Relaxed structures: Sc2IrCo

One point defect at a time was put into Sc2IrCo: Sc vacancy; Co vacancy; Co-on-Ir antisite. The perfect cell has 32 atoms. Its lattice was held, and the atoms relaxed.

Sc2IrCo (Fm-3m), spin-polarized, relaxed in r2SCAN:
{"group": "Fm-3m", "cell": {"a": 6.372}, "sites": [["Co", "4a", 0, 0, 0], ["Ir", "4b", 0, 0, 0.5], ["Sc", "8c", 0.25, 0.25, 0.25]]}

Sc2IrCo (Fm-3m), spin-polarized, relaxed in r2SCAN+rVV10:
{"group": "Fm-3m", "cell": {"a": 6.349}, "sites": [["Co", "4a", 0, 0, 0], ["Ir", "4b", 0, 0, 0.5], ["Sc", "8c", 0.25, 0.25, 0.25]]}

A neutral Sc vacancy in Sc2IrCo (Fm-3m), 32-atom cell, spin-polarized, relaxed in r2SCAN:
{"group": "F-43m", "cell": {"a": 12.744}, "sites": [["Co", "16e", 0.1229, 0.1229, 0.6229], ["Co", "16e", 0.1263, 0.1263, 0.1263], ["Ir", "16e", 0.1246, 0.1246, 0.3754], ["Ir", "16e", 0.1269, 0.1269, 0.8731], ["Sc", "4b", 0, 0, 0.5], ["Sc", "4c", 0.25, 0.25, 0.25], ["Sc", "4d", 0.25, 0.25, 0.75], ["Sc", "24f", 0, 0, 0.2434], ["Sc", "24g", 0.0004, 0.25, 0.75]]}

A neutral Sc vacancy in Sc2IrCo (Fm-3m), 32-atom cell, spin-polarized, relaxed in PBEsol:
{"group": "F-43m", "cell": {"a": 12.565}, "sites": [["Co", "16e", 0.1237, 0.1237, 0.6237], ["Co", "16e", 0.1261, 0.1261, 0.1261], ["Ir", "16e", 0.1244, 0.1244, 0.3756], ["Ir", "16e", 0.1259, 0.1259, 0.8741], ["Sc", "4b", 0, 0, 0.5], ["Sc", "4c", 0.25, 0.25, 0.25], ["Sc", "4d", 0.25, 0.25, 0.75], ["Sc", "24f", 0, 0, 0.2423], ["Sc", "24g", 0.0003, 0.25, 0.75]]}

A neutral Sc vacancy in Sc2IrCo (Fm-3m), 32-atom cell, spin-polarized, relaxed in r2SCAN+rVV10:
{"group": "F-43m", "cell": {"a": 12.699}, "sites": [["Co", "16e", 0.123, 0.123, 0.623], ["Co", "16e", 0.1259, 0.1259, 0.1259], ["Ir", "16e", 0.1246, 0.1246, 0.3754], ["Ir", "16e", 0.1266, 0.1266, 0.8734], ["Sc", "4b", 0, 0, 0.5], ["Sc", "4c", 0.25, 0.25, 0.25], ["Sc", "4d", 0.25, 0.25, 0.75], ["Sc", "24f", 0, 0, 0.2434], ["Sc", "24g", 0.0004, 0.25, 0.75]]}

A neutral Co vacancy in Sc2IrCo (Fm-3m), 32-atom cell, spin-polarized, relaxed in r2SCAN:
{"group": "Fm-3m", "cell": {"a": 12.744}, "sites": [["Co", "4b", 0, 0, 0.5], ["Co", "24d", 0, 0.25, 0.25], ["Ir", "8c", 0.25, 0.25, 0.25], ["Ir", "24e", 0, 0, 0.2517], ["Sc", "32f", 0.1245, 0.1245, 0.1245], ["Sc", "32f", 0.1252, 0.1252, 0.3748]]}

A neutral Co vacancy in Sc2IrCo (Fm-3m), 32-atom cell, spin-polarized, relaxed in PBEsol:
{"group": "Fm-3m", "cell": {"a": 12.565}, "sites": [["Co", "4b", 0, 0, 0.5], ["Co", "24d", 0, 0.25, 0.25], ["Ir", "8c", 0.25, 0.25, 0.25], ["Ir", "24e", 0, 0, 0.2518], ["Sc", "32f", 0.1243, 0.1243, 0.1243], ["Sc", "32f", 0.1252, 0.1252, 0.3748]]}

A neutral Co vacancy in Sc2IrCo (Fm-3m), 32-atom cell, spin-polarized, relaxed in r2SCAN+rVV10:
{"group": "Fm-3m", "cell": {"a": 12.699}, "sites": [["Co", "4b", 0, 0, 0.5], ["Co", "24d", 0, 0.25, 0.25], ["Ir", "8c", 0.25, 0.25, 0.25], ["Ir", "24e", 0, 0, 0.2518], ["Sc", "32f", 0.1244, 0.1244, 0.1244], ["Sc", "32f", 0.1253, 0.1253, 0.3747]]}

A neutral Co-on-Ir antisite in Sc2IrCo (Fm-3m), 32-atom cell, spin-polarized, relaxed in r2SCAN:
{"group": "Fm-3m", "cell": {"a": 12.744}, "sites": [["Co", "4b", 0, 0, 0.5], ["Co", "8c", 0.25, 0.25, 0.25], ["Co", "24e", 0, 0, 0.2499], ["Ir", "4a", 0, 0, 0], ["Ir", "24d", 0, 0.25, 0.25], ["Sc", "32f", 0.1241, 0.1241, 0.3759], ["Sc", "32f", 0.1253, 0.1253, 0.1253]]}

A neutral Co-on-Ir antisite in Sc2IrCo (Fm-3m), 32-atom cell, spin-polarized, relaxed in PBEsol:
{"group": "Fm-3m", "cell": {"a": 12.565}, "sites": [["Co", "4b", 0, 0, 0.5], ["Co", "8c", 0.25, 0.25, 0.25], ["Co", "24e", 0, 0, 0.25], ["Ir", "4a", 0, 0, 0], ["Ir", "24d", 0, 0.25, 0.25], ["Sc", "32f", 0.1236, 0.1236, 0.3764], ["Sc", "32f", 0.1253, 0.1253, 0.1253]]}

A neutral Co-on-Ir antisite in Sc2IrCo (Fm-3m), 32-atom cell, spin-polarized, relaxed in r2SCAN+rVV10:
{"group": "Fm-3m", "cell": {"a": 12.699}, "sites": [["Co", "4b", 0, 0, 0.5], ["Co", "8c", 0.25, 0.25, 0.25], ["Co", "24e", 0, 0, 0.2499], ["Ir", "4a", 0, 0, 0], ["Ir", "24d", 0, 0.25, 0.25], ["Sc", "32f", 0.124, 0.124, 0.376], ["Sc", "32f", 0.1253, 0.1253, 0.1253]]}
